Relaxed structures: Sn4Si3GeO16

One point defect at a time was put into Sn4Si3GeO16: O vacancy (site 5 of 8); O vacancy (site 6 of 8); Sn vacancy (site 3 of 4). The perfect cell has 24 atoms. Its lattice was held, and the atoms relaxed.

A neutral O vacancy (site 5 of 8) in Sn4Si3GeO16 (Imm2), 24-atom cell, relaxed in PBE:
23
Lattice="4.6219 0 -4.542 4.5604 0 4.6406 4.5912 -5.9812 0.0493" pbc="T T T"
O 5.964 -0.249 -3.104
O 6.024 -2.852 -2.978
Ge 7.304 -4.325 -2.616
Si 6.7 -1.487 -2.023
O 7.888 -5.765 -1.33
O 7.643 -2.852 -1.33
O 7.768 -0.249 -1.269
O 10.055 -4.623 -0.759
O 5.461 -1.351 -0.806
O 5.159 -4.754 -0.509
Si 9.2 -5.975 0.081
Sn 9.157 -3.035 0.124
Sn 4.428 -3.003 0.209
O 8.34 -4.665 0.926
O 8.352 -1.304 0.914
O 3.733 -1.223 0.892
O 10.589 -5.765 1.418
O 6.043 -2.985 1.436
Sn 6.9 -4.629 2.341
Sn 6.902 -1.328 2.34
O 7.79 -2.985 3.214
O 5.466 -1.451 3.75
Si 4.663 -0.239 4.54

A neutral O vacancy (site 6 of 8) in Sn4Si3GeO16 (Imm2), 24-atom cell, relaxed in PBE:
23
Lattice="4.6219 0 -4.542 4.5604 0 4.6406 4.5912 -5.9812 0.0493" pbc="T T T"
O 8.322 -4.744 -3.617
O 6.092 -0.296 -3.163
O 6.03 -2.924 -2.959
Ge 6.758 -4.52 -2.08
Si 6.665 -1.507 -1.989
O 7.829 -0.296 -1.395
O 7.624 -2.924 -1.337
O 7.902 -5.895 -1.231
O 5.443 -4.72 -0.788
O 10.137 -4.524 -0.839
O 5.468 -1.25 -0.813
Si 9.366 -5.821 -0.082
Si 0.025 0 -0.025
Sn 9.198 -2.933 0.084
Sn 4.146 -2.737 0.487
O 8.431 -4.672 0.837
O 8.364 -1.297 0.903
O 6.08 -3.035 1.337
O 10.489 -5.895 1.402
Sn 6.985 -4.632 2.258
Sn 6.918 -1.452 2.324
O 7.89 -3.035 3.179
O 5.457 -1.348 3.759

A neutral Sn vacancy (site 3 of 4) in Sn4Si3GeO16 (Imm2), 24-atom cell, spin-polarized, relaxed in PBE:
23
Lattice="4.6219 0 -4.542 4.5604 0 4.6406 4.5912 -5.9812 0.0493" pbc="T T T"
O 8.341 -4.792 -3.636
O 6.01 -0.256 -3.13
O 6.104 -2.902 -3.034
Ge 6.902 -4.426 -2.222
Si 6.902 -1.522 -2.222
O 7.7 -2.902 -1.409
O 7.848 -5.823 -1.259
O 7.795 -0.256 -1.313
O 5.519 -1.192 -0.862
O 5.463 -4.792 -0.808
O 10.03 -4.631 -0.734
Si 9.182 -5.977 0.099
Sn 9.182 -2.981 0.099
Si 9.182 -0.026 0.099
O 8.335 -4.631 0.931
O 8.332 -1.335 0.934
O 3.664 -1.192 0.961
O 10.516 -5.823 1.456
O 5.987 -3.001 1.469
Sn 6.871 -4.59 2.37
Sn 6.871 -1.412 2.37
O 7.756 -3.001 3.27
O 5.41 -1.335 3.805
